Crystal record: LiSn2SbBr8 (P4mm)

This crystal was derived from CuSn2SbCl8 (P4mm; itself made from PbSnF4 by substitution) by replacing Cl by Br, then replacing Cu by Li.

The geometry is from rev-vdW-DF2 (VASP, 520 eV cutoff) under symmetry constraints.

Computing times, on virtual CPUs of a shared server
Method | k-points | One run
rev-vdW-DF2 (VASP) | 6×6×2 | 4.1 min on 16 CPUs
One run is the wall time to compute the 12-atom cell from scratch, at fixed geometry with those k-points, plus any analysis of its bands, orbitals and charges, which differs between methods.

An atom moved by 1.4 Å as the cell relaxed, so its bonds may not be those that it was built with. A machine-learned potential finds that this structure, once disturbed, distorts and gains at least 110 meV per atom. The density of states is a broadened average over interpolated bands, and can be 20% or more from the value at the Fermi level itself. The orbitals' densities at the program's own Fermi level add up to more than the rev-vdW-DF2 density of states. Two such values in three are over 10% too low, and some by half. In a related crystal, the density of states within 0.4 eV of E_F still moved on a denser k-mesh. The formation energy's elemental references include the Br2 molecule.

The crystal is tetragonal (P4mm). Its primitive cell in POSCAR format:
LiSn2SbBr8
1.0
5.6071 0 0
0 5.6071 0
0 0 15.0391
Br Li Sn Sb
8 1 2 1
Direct
0 0 0.3177
0.5 0.5 0.6905
0.5 0 0.4996
0 0.5 0.4996
0 0.5 0.1355
0.5 0 0.1355
0.5 0 0.8859
0 0.5 0.8859
0.5 0.5 0.5308
0 0 0.0666
0.5 0.5 0.8699
0 0 0.4827

Property | rev-vdW-DF2
Formation energy (eV/atom) | −0.872
Volume per atom (Å³) | 39.40
Density of states within 0.4 eV of E_F (states/eV per atom) | 0.17

It has no band gap in rev-vdW-DF2, and the states at the Fermi level are mainly Br p and Sb p.